Relaxed structures: ZnMn2O4

One point defect at a time was put into ZnMn2O4: Zn vacancy; Mn-on-Zn antisite; Li interstitial. The perfect cell has 28 atoms. Its lattice was held, and the atoms relaxed.

ZnMn2O4 (I41/amd), spin-polarized, not the ground state, relaxed in PBEsol (Quantum ESPRESSO):
{"group": "I4_1/amd", "origin": 2, "cell": {"a": 5.688, "c": 9.289}, "sites": [["Mn", "8d", 0, 0, 0.5], ["O", "16h", 0, 0.0239, 0.2548], ["Zn", "4a", 0, 0.25, 0.875]]}

A neutral Zn vacancy in ZnMn2O4 (I41/amd), 28-atom cell, spin-polarized, not the ground state, relaxed in PBEsol (Quantum ESPRESSO):
27
Lattice="0 5.6875 0 5.6875 0 0 0 0 -9.2887" pbc="T T T"
O 1.261 5.686 -8.66
O 4.424 5.686 -8.658
Mn 5.686 1.411 -8.313
Mn 5.686 4.274 -8.313
O 1.273 2.842 -8.144
O 4.411 2.842 -8.143
O 5.684 1.567 -5.795
O 5.684 4.117 -5.795
Mn 1.427 2.842 -5.626
Mn 4.252 2.842 -5.628
O 2.839 1.58 -5.281
O 2.839 4.105 -5.281
Zn 5.686 5.686 -4.641
Mn 2.842 1.436 -3.381
O 1.576 2.842 -3.396
O 4.106 2.842 -3.398
Mn 2.842 4.249 -3.381
O 1.541 5.686 -3.276
O 4.144 5.686 -3.274
Zn 5.684 2.842 -2.326
O 2.842 1.3 -1.376
O 2.842 4.385 -1.376
O 5.685 1.264 -1.255
O 5.685 4.421 -1.255
Mn 1.404 5.686 -1.272
Mn 4.279 5.686 -1.27
Zn 2.842 2.842 -0.009

A neutral Mn-on-Zn antisite in ZnMn2O4 (I41/amd), 28-atom cell, spin-polarized, not the ground state, relaxed in PBEsol (Quantum ESPRESSO):
{"group": "P-4m2", "cell": {"a": 5.688, "c": 9.289}, "sites": [["Mn", "1c", 0.5, 0.5, 0.5], ["Mn", "4j", 0, 0.2487, 0.3734], ["Mn", "4k", 0.2499, 0.5, 0.1238], ["O", "4j", 0, 0.2276, 0.6201], ["O", "4j", 0, 0.2739, 0.1292], ["O", "4k", 0.2255, 0.5, 0.3672], ["O", "4k", 0.2738, 0.5, 0.8806], ["Zn", "1a", 0, 0, 0], ["Zn", "2g", 0, 0.5, 0.7506]]}

A neutral Li interstitial in ZnMn2O4 (I41/amd), 28-atom cell, spin-polarized, not the ground state, relaxed in PBEsol (Quantum ESPRESSO):
29
Lattice="0 5.6875 0 5.6875 0 0 0 0 -9.2887" pbc="T T T"
Zn 3.071 2.844 -9.071
O 1.379 0 -8.196
O 4.49 0 -8.179
Mn 0.108 1.405 -8.102
O 1.379 2.844 -8.113
Mn 0.108 4.283 -8.102
O 4.552 2.844 -7.967
Zn 2.929 0 -6.983
O 0.013 1.555 -5.839
O 2.843 1.555 -5.791
Mn 1.424 2.844 -5.832
Mn 4.279 2.844 -5.816
O 0.013 4.133 -5.839
O 2.843 4.133 -5.791
Zn 5.615 0 -4.654
O 3.991 2.844 -3.667
Mn 2.74 1.4 -3.585
Mn 2.74 4.287 -3.585
O 4.05 0 -3.467
O 1.48 0 -3.446
O 1.461 2.844 -3.409
Zn 5.337 2.844 -2.4
Li 1.678 2.844 -1.511
Mn 1.45 0 -1.16
Mn 4.284 0 -1.172
O 0.033 1.329 -1.173
O 0.033 4.358 -1.173
O 2.859 1.345 -1.139
O 2.859 4.343 -1.139
